Relaxed structures: La3RhIn3Sn2

One point defect at a time was put into La3RhIn3Sn2: Sn vacancy; He interstitial. The perfect cell has 27 atoms. Its lattice was held, and the atoms relaxed.

La3RhIn3Sn2 (P31m), relaxed in r2SCAN:
{"group": "P31m", "cell": {"a": 7.767, "c": 4.627}, "sites": [["In", "3c", 0, 0.2284, 0.5], ["La", "3c", 0, 0.6101, 0.9999], ["Rh", "1a", 0, 0, 0.0001], ["Sn", "2b", "1/3", "2/3", 0.5]]}

La3RhIn3Sn2 (P31m), relaxed in PBEsol:
{"group": "P31m", "cell": {"a": 7.668, "c": 4.558}, "sites": [["In", "3c", 0, 0.2302, 0.5], ["La", "3c", 0, 0.6081, 0], ["Rh", "1a", 0, 0, 0.0001], ["Sn", "2b", "1/3", "2/3", 0.5001]]}

A neutral Sn vacancy in La3RhIn3Sn2 (P31m), 27-atom cell, relaxed in r2SCAN:
{"group": "R3", "cell": {"a": 13.452, "c": 13.882}, "sites": [["In", "9b", 0.1471, 0.7359, 0.1683], ["In", "9b", 0.1536, 0.7431, 0.8319], ["In", "9b", 0.1585, 0.7413, 0.4996], ["La", "9b", 0.0729, 0.2023, 0.672], ["La", "9b", 0.0738, 0.2019, 0.333], ["La", "9b", 0.0758, 0.2055, 0.9956], ["Rh", "9b", 0.0069, 0.6732, 0.9996], ["Sn", "3a", 0, 0, 0.1603], ["Sn", "3a", 0, 0, 0.5053], ["Sn", "9b", 0.006, 0.3375, 0.1671]]}

A neutral Sn vacancy in La3RhIn3Sn2 (P31m), 27-atom cell, relaxed in PBEsol:
{"group": "R3", "cell": {"a": 13.281, "c": 13.674}, "sites": [["In", "9b", 0.1489, 0.7375, 0.1681], ["In", "9b", 0.155, 0.744, 0.8318], ["In", "9b", 0.1588, 0.7415, 0.4998], ["La", "9b", 0.0709, 0.2008, 0.6721], ["La", "9b", 0.0727, 0.2012, 0.3329], ["La", "9b", 0.0737, 0.2039, 0.9957], ["Rh", "9b", 0.0004, 0.6616, 0.6662], ["Sn", "3a", 0, 0, 0.1611], ["Sn", "3a", 0, 0, 0.5046], ["Sn", "9b", 0.0063, 0.3374, 0.1671]]}

A neutral He interstitial in La3RhIn3Sn2 (P31m), 27-atom cell, relaxed in r2SCAN:
28
Lattice="-3.8834 -6.7262 4.6274 7.7667 0 4.6274 -3.8834 6.7262 4.6274" pbc="T T T"
In 0.954 -1.595 2.236
In 0.956 1.509 2.238
In -1.652 -0.057 2.368
La -1.437 -2.685 4.584
La 2.895 -0.063 4.593
Rh 0.025 -0.027 4.612
He 5.068 0.651 4.572
La -1.44 2.603 4.58
Sn 0.067 -4.538 6.893
Sn -3.801 -2.278 6.883
Sn 3.969 -2.261 6.882
In 0.937 -1.592 6.93
In -1.707 -0.037 6.901
In 0.939 1.519 6.925
Sn -3.798 2.205 6.885
Sn 3.951 2.205 6.899
Sn 0.081 4.47 6.914
La 2.477 -4.135 9.196
La -1.446 -2.686 9.207
Rh -7.607 -0.033 9.196
La -4.646 -0.038 9.201
Rh 0.094 -0.04 9.187
La 3.107 -0.029 9.202
La -1.442 2.594 9.217
La 2.459 4.082 9.2
In -1.619 -0.06 11.417
In 0.988 -1.588 11.508
In 0.989 1.509 11.514

A neutral He interstitial in La3RhIn3Sn2 (P31m), 27-atom cell, relaxed in PBEsol:
28
Lattice="-3.834 -6.6406 4.5581 7.6679 0 4.5581 -3.834 6.6406 4.5581" pbc="T T T"
In 0.949 -1.587 2.209
In 0.949 1.498 2.211
In -1.65 -0.057 2.322
La -1.426 -2.665 4.516
La 2.891 -0.066 4.522
Rh 0.036 -0.035 4.538
He 5.004 0.708 4.504
La -1.429 2.58 4.511
Sn 0.067 -4.483 6.789
Sn -3.752 -2.247 6.783
Sn 3.919 -2.235 6.779
In 0.936 -1.587 6.821
In -1.696 -0.038 6.799
In 0.936 1.507 6.816
Sn -3.752 2.174 6.783
Sn 3.901 2.174 6.795
Sn 0.078 4.407 6.807
La 2.442 -4.058 9.061
La -1.435 -2.664 9.069
Rh -7.524 -0.039 9.06
La -4.576 -0.039 9.064
Rh 0.096 -0.047 9.052
La 3.082 -0.03 9.066
La -1.432 2.572 9.077
La 2.418 4.013 9.063
In 0.978 -1.579 11.337
In -1.625 -0.061 11.253
In 0.978 1.497 11.342
